Relaxed structures from a DFT study of Ge on Si's site in SiC (F-43m)

They can include metastable forms and reference structures, such as a clean host or a free molecule. Learned potentials proposed many of the starting structures, and made any amorphous part.

A periodic cell (C36GeSi35), relaxed in r2SCAN:
72
Lattice="0 -4.3567 8.7134 8.7134 0 4.3567 -4.3567 8.7134 0" pbc="T T T"
Ge 0 0 0
C 1.135 1.134 1.133
C -1.088 3.267 1.089
Si 2.192 0.003 2.191
Si 0.005 2.192 2.189
Si -2.177 4.357 2.179
Si 2.18 4.361 2.18
Si 0 6.535 2.179
C 1.09 -1.09 3.266
C -1.087 1.091 3.263
C 3.277 1.091 3.276
C 1.094 3.276 3.274
C -1.089 5.445 3.268
C 3.265 5.451 3.269
C 1.089 7.624 3.268
Si 0.002 0.005 4.351
Si 4.362 0.002 4.361
Si -2.176 2.179 4.354
Si 2.182 2.182 4.359
Si 6.524 2.193 4.355
Si 0.001 4.357 4.357
Si 4.353 4.363 4.357
Si -2.177 6.536 4.357
Si 2.165 6.525 4.36
C 3.269 -1.089 5.446
C 1.092 1.089 5.444
C 5.45 1.09 5.448
C -1.082 3.264 5.438
C 3.269 3.269 5.448
C -3.268 5.445 5.446
C 1.08 5.439 5.45
C 5.446 5.447 5.446
C 3.222 7.578 5.491
Si -0.002 -2.165 6.522
Si 4.354 -2.179 6.537
Si 2.18 0.001 6.534
Si 6.525 -0.002 6.547
Si 0.003 2.177 6.533
Si 4.357 2.18 6.536
Si -2.166 4.353 6.522
Si 2.177 4.355 6.537
Si 4.355 6.522 6.548
C 1.092 -1.092 7.623
C 5.438 -1.091 7.629
C -1.08 1.08 7.622
C 3.267 1.09 7.624
C -3.222 3.222 7.579
C 1.088 3.265 7.625
C 5.447 3.268 7.624
C -1.094 5.444 7.623
C 3.265 5.436 7.634
Si 2.191 -2.166 8.716
Si 6.532 -2.178 8.713
Si 0.005 -0.004 8.713
Si 4.357 0.001 8.713
Si -2.165 2.166 8.711
Si 2.178 2.178 8.714
Si -0.005 4.356 8.71
Si 4.357 4.353 8.718
C 5.435 -3.267 9.795
C 3.273 -1.08 9.806
C 7.623 -1.082 9.791
C 1.089 1.089 9.803
C 5.448 1.084 9.793
C -1.091 3.267 9.802
C 3.266 3.265 9.806
Si 4.357 -2.174 10.893
Si 6.537 0.002 10.888
Si 4.359 2.167 10.881
Si 2.165 4.36 10.88
C 7.579 -3.222 11.935
C 5.439 -1.078 11.979

A periodic cell (C72GeSi71), relaxed in r2SCAN:
144
Lattice="-8.7134 -6.535 6.535 -8.7134 -6.535 -6.535 8.7134 -6.535 6.535" pbc="T T T"
Si -6.524 -6.531 -4.344
C -7.625 -7.623 -3.268
C -5.438 -5.443 -3.259
Si -10.893 -8.715 -2.175
Si -6.536 -8.713 -2.178
Si -8.714 -6.535 -2.178
Si -4.353 -6.533 -2.175
C -11.982 -9.803 -1.087
C -7.624 -9.804 -1.089
C -3.276 -9.794 -1.092
C -9.802 -7.625 -1.088
C -5.449 -7.621 -1.09
C -3.265 -5.446 -1.087
Si -10.893 -10.892 0.001
Si -6.534 -10.893 -0.001
Si -2.19 -10.879 -0.004
Si -8.713 -8.715 0
Si -4.36 -8.709 -0.002
Si 0 -8.713 0
Si -6.537 -6.535 0
Si -2.176 -6.535 0
Si -4.36 -4.361 0.001
Si 0 -4.357 0
Si -2.19 -2.191 0.003
Ge 0 0 0
C -11.982 -11.981 1.089
C -7.623 -11.984 1.086
C -3.266 -11.982 1.088
C 1.133 -11.936 1.134
C -9.803 -9.804 1.089
C -5.444 -9.803 1.087
C -1.089 -9.803 1.089
C -7.625 -7.625 1.089
C -3.265 -7.624 1.086
C 1.088 -7.624 1.09
C -5.449 -5.448 1.089
C -1.089 -5.446 1.09
C -3.276 -3.276 1.091
C 1.088 -3.267 1.089
C -1.133 -1.133 1.134
Si -10.893 -13.07 2.177
Si -6.534 -13.071 2.177
Si -2.191 -13.074 2.191
Si -13.068 -10.89 2.18
Si -8.712 -10.896 2.174
Si -4.356 -10.893 2.177
Si 0.003 -10.879 2.191
Si -10.891 -8.713 2.178
Si -6.534 -8.716 2.175
Si -2.178 -8.713 2.178
Si 2.179 -8.71 2.18
Si -8.713 -6.535 2.177
Si -4.354 -6.536 2.174
Si -0.001 -6.535 2.18
Si -2.18 -4.36 2.18
Si 2.177 -4.357 2.178
Si -0.004 -2.19 2.191
C -11.982 -14.158 3.266
C -7.624 -14.159 3.266
C -3.276 -14.162 3.277
C -9.803 -11.982 3.266
C -5.444 -11.983 3.266
C -1.089 -11.982 3.267
C -11.979 -9.802 3.268
C -7.622 -9.812 3.258
C -3.266 -9.804 3.266
C 1.09 -9.793 3.276
C -9.802 -7.623 3.267
C -5.438 -7.627 3.258
C -1.09 -7.623 3.269
C 3.268 -7.622 3.268
C -3.27 -5.447 3.268
C 1.089 -5.446 3.269
C -1.091 -3.276 3.276
C 3.265 -3.266 3.266
Si -8.71 -8.726 4.344
Si -6.524 -6.538 4.344
Si -10.893 -15.245 4.354
Si -6.536 -15.248 4.357
Si -8.713 -13.07 4.355
Si -4.36 -13.072 4.361
Si -10.891 -10.892 4.356
Si -6.534 -10.895 4.354
Si -2.178 -10.892 4.357
Si 2.179 -10.889 4.359
Si -4.355 -8.716 4.354
Si 0 -8.709 4.361
Si 4.358 -8.713 4.357
Si -2.18 -6.535 4.358
Si 2.179 -6.534 4.357
Si -4.358 -4.357 4.357
Si -0.001 -4.361 4.361
Si 4.354 -4.354 4.354
C -7.626 -16.338 5.446
C -9.802 -14.159 5.445
C -5.449 -14.159 5.449
C -7.625 -11.982 5.445
C -3.265 -11.984 5.446
C 1.088 -11.98 5.446
C -9.802 -9.802 5.446
C -5.438 -9.812 5.443
C -1.09 -9.801 5.446
C 3.269 -9.801 5.447
C -7.581 -7.668 5.401
C -3.27 -7.625 5.446
C 1.09 -7.622 5.448
C 5.448 -7.624 5.446
C -5.448 -5.446 5.447
C -1.091 -5.448 5.448
C 3.269 -5.446 5.445
Si -6.524 -17.413 6.539
Si -4.353 -15.244 6.537
Si -6.538 -13.071 6.535
Si -2.176 -13.07 6.535
Si -4.354 -10.896 6.534
Si -0.001 -10.89 6.535
Si -6.524 -8.726 6.531
Si -2.18 -8.713 6.534
Si 2.179 -8.713 6.535
Si -4.358 -6.535 6.535
Si 0 -6.535 6.535
Si 4.357 -6.535 6.534
C -5.438 -16.328 7.627
C -3.265 -14.156 7.624
C -5.449 -11.981 7.621
C -1.089 -11.98 7.623
C -3.27 -9.802 7.622
C 1.089 -9.801 7.623
C -5.448 -7.624 7.623
C -1.09 -7.622 7.621
C 3.269 -7.625 7.624
Si -4.361 -13.069 8.709
Si -2.18 -10.89 8.71
Si 2.177 -10.892 8.713
Si -4.358 -8.713 8.713
Si -0.001 -8.709 8.709
Si 4.354 -8.715 8.715
C -3.276 -11.978 9.793
C 1.088 -11.981 9.803
C -1.091 -9.793 9.793
C 3.265 -9.804 9.803
Si -2.19 -13.066 10.879
Si -0.004 -10.879 10.879
C -1.133 -11.936 11.936

A periodic cell (C36GeSi35), relaxed in HSE06:
72
Lattice="0 -4.3567 8.7134 8.7134 0 4.3567 -4.3567 8.7134 0" pbc="T T T"
Ge 0.001 0 0
C 1.127 1.127 1.127
C -1.088 3.268 1.089
Si 2.191 0.004 2.188
Si 0.005 2.19 2.187
Si -2.178 4.358 2.179
Si 2.18 4.361 2.18
Si 0.001 6.535 2.179
C 1.09 -1.088 3.266
C -1.086 1.091 3.263
C 3.276 1.091 3.275
C 1.093 3.275 3.273
C -1.088 5.445 3.268
C 3.266 5.45 3.27
C 1.09 7.625 3.269
Si 0.001 0.004 4.353
Si 4.362 0.002 4.361
Si -2.176 2.178 4.355
Si 2.182 2.18 4.359
Si 6.526 2.19 4.354
Si 0.002 4.356 4.358
Si 4.354 4.362 4.358
Si -2.178 6.535 4.356
Si 2.169 6.527 4.362
C 3.268 -1.09 5.445
C 1.091 1.088 5.444
C 5.449 1.09 5.448
C -1.084 3.265 5.44
C 3.268 3.269 5.448
C -3.267 5.444 5.445
C 1.082 5.439 5.448
C 5.446 5.447 5.447
C 3.23 7.587 5.484
Si -0.002 -2.169 6.524
Si 4.356 -2.179 6.535
Si 2.179 0 6.534
Si 6.527 -0.002 6.546
Si 0.002 2.176 6.534
Si 4.358 2.18 6.536
Si -2.169 4.353 6.524
Si 2.177 4.356 6.538
Si 4.354 6.526 6.546
C 1.092 -1.093 7.623
C 5.439 -1.09 7.628
C -1.082 1.081 7.622
C 3.267 1.089 7.623
C -3.23 3.229 7.586
C 1.087 3.265 7.625
C 5.446 3.268 7.625
C -1.093 5.444 7.622
C 3.266 5.439 7.632
Si 2.189 -2.17 8.716
Si 6.533 -2.178 8.713
Si 0.004 -0.003 8.712
Si 4.358 0.001 8.713
Si -2.168 2.168 8.71
Si 2.178 2.178 8.714
Si -0.004 4.358 8.71
Si 4.356 4.354 8.717
C 5.437 -3.267 9.796
C 3.271 -1.081 9.804
C 7.624 -1.083 9.794
C 1.089 1.088 9.802
C 5.447 1.084 9.794
C -1.09 3.267 9.802
C 3.266 3.265 9.805
Si 4.356 -2.174 10.892
Si 6.535 0.001 10.889
Si 4.36 2.169 10.883
Si 2.168 4.361 10.882
C 7.586 -3.229 11.943
C 5.439 -1.08 11.98

A periodic cell (C36GeSi35), relaxed in DD-RSH-CAM:
72
Lattice="0 -4.3567 8.7134 8.7134 0 4.3567 -4.3567 8.7134 0" pbc="T T T"
Ge 0.001 0.001 0
C 1.129 1.128 1.128
C -1.088 3.268 1.089
Si 2.191 0.004 2.188
Si 0.006 2.19 2.188
Si -2.178 4.358 2.179
Si 2.18 4.361 2.181
Si 0.001 6.535 2.179
C 1.09 -1.088 3.266
C -1.086 1.091 3.263
C 3.277 1.091 3.275
C 1.093 3.275 3.273
C -1.088 5.445 3.268
C 3.266 5.45 3.27
C 1.09 7.625 3.269
Si 0.001 0.004 4.353
Si 4.362 0.002 4.361
Si -2.176 2.178 4.355
Si 2.182 2.18 4.359
Si 6.526 2.191 4.354
Si 0.002 4.356 4.358
Si 4.354 4.362 4.358
Si -2.178 6.535 4.356
Si 2.168 6.527 4.362
C 3.268 -1.09 5.445
C 1.091 1.088 5.444
C 5.449 1.09 5.448
C -1.084 3.265 5.439
C 3.268 3.269 5.448
C -3.267 5.444 5.445
C 1.082 5.439 5.448
C 5.446 5.447 5.447
C 3.228 7.586 5.486
Si -0.002 -2.169 6.524
Si 4.356 -2.179 6.535
Si 2.18 0 6.534
Si 6.526 -0.002 6.546
Si 0.002 2.176 6.534
Si 4.358 2.18 6.536
Si -2.169 4.352 6.524
Si 2.177 4.356 6.538
Si 4.354 6.526 6.546
C 1.092 -1.093 7.623
C 5.438 -1.09 7.628
C -1.082 1.08 7.622
C 3.267 1.089 7.623
C -3.229 3.227 7.585
C 1.087 3.265 7.625
C 5.446 3.268 7.625
C -1.093 5.444 7.622
C 3.266 5.439 7.632
Si 2.19 -2.17 8.716
Si 6.533 -2.178 8.713
Si 0.004 -0.003 8.712
Si 4.358 0.001 8.713
Si -2.168 2.168 8.71
Si 2.178 2.178 8.714
Si -0.004 4.358 8.71
Si 4.356 4.354 8.717
C 5.437 -3.267 9.796
C 3.271 -1.08 9.804
C 7.624 -1.083 9.794
C 1.089 1.088 9.802
C 5.447 1.084 9.794
C -1.09 3.267 9.802
C 3.266 3.265 9.805
Si 4.356 -2.174 10.892
Si 6.535 0.001 10.889
Si 4.36 2.168 10.883
Si 2.168 4.361 10.882
C 7.584 -3.228 11.942
C 5.439 -1.08 11.98
